H4MnSb3NS6 (R3)

This crystal was modelled from H4MnAs3NS6 (R3) by replacing As by Sb.

We optimised the atoms and lattice with plane-wave HSE06, keeping the symmetry. For comparison we relaxed it with r2SCAN and the machine-learned potential PET-OMat-S.

Computing times, on virtual CPUs of a shared Intel Xeon server
Method | k-points | One run
HSE06 | 4×4×4 | 2.8 min on 6 CPUs
r2SCAN | 4×4×4 | 2.8 min on 2 CPUs
r2SCAN (second run) | 4×4×4 | 2.4 min on 1 CPU
HISS | 2×2×2 | 3.3 min on 1 CPU
PET-OMat-S | n/a | under 1 s on 1 CPU
PBEsol+DMFT (w2dynamics) | 6×6×6 | not given
One run is the wall time to compute the 15-atom cell from scratch, at fixed geometry with those k-points, plus any analysis of its bands, orbitals and charges, which differs between methods. DMFT's k-points and times are for primitive cells, which can have fewer atoms, and one run covers its bands and all the iterations of its loop.

Spin-orbit coupling is left out of the properties listed below, though the crystal holds Sb. The formation energy's elemental references include antiferromagnetic fcc Mn and the S8 molecule. The spins were started parallel, and another order may lie lower.

Property | HSE06 | r2SCAN | PET-OMat-S
Band gap (eV) | 2.30 | 1.58 | n/a
Formation energy (eV/atom) | −0.419 | −0.434 | −0.339
Spin moment per atom (μB) | 0.33 | 0.33 | n/a
Volume per atom (Å³) | 20.28 | 19.90 | 19.73
Bulk modulus (GPa) | n/a | n/a | 18
Harmonic-mean electron mass (m_e) | n/a | 0.634 | n/a

PBEsol in a DFT program disagrees on the band gap, giving 0.56 eV. Dynamical mean-field theory (PBEsol+DMFT in w2dynamics; U = 6.8 eV and J = 0.76 eV on Mn d; a static U of 6 eV on N p and 3 eV on S p and 2 eV on Sb p) describes the paramagnet at 600 K. Such results depend on U and J, and a gap is typically 0.6 eV off. The paramagnet is an insulator, whose states are 14% Mn d just below the gap and 1% just above. It has a gap of about 2.1 eV and unscreened d moments of up to 4.8 μB.

At 0 K, PBEsol in a DFT program finds no imaginary vibration at the zone centre.

data_H4MnSb3NS6
_symmetry_space_group_name_H-M 'R3'
_symmetry_Int_Tables_number 146
_cell_length_a 9.687
_cell_length_b 9.687
_cell_length_c 11.227
_cell_angle_alpha 90
_cell_angle_beta 90
_cell_angle_gamma 120
loop_
_atom_site_label
_atom_site_fract_x
_atom_site_fract_y
_atom_site_fract_z
H1 0 0 0.0971
H2 0.5506 0.2683 0.3099
N1 0 0 0.0057
S1 0.0996 0.6218 0.2084
S2 0.2494 0.0573 0.2605
Mn1 0 0 0.3794
Sb1 0.48 0.1035 0.002

Mn has 6 S at 2.57 to 2.77 Å; Sb has 3 S at 2.36 to 2.52 Å.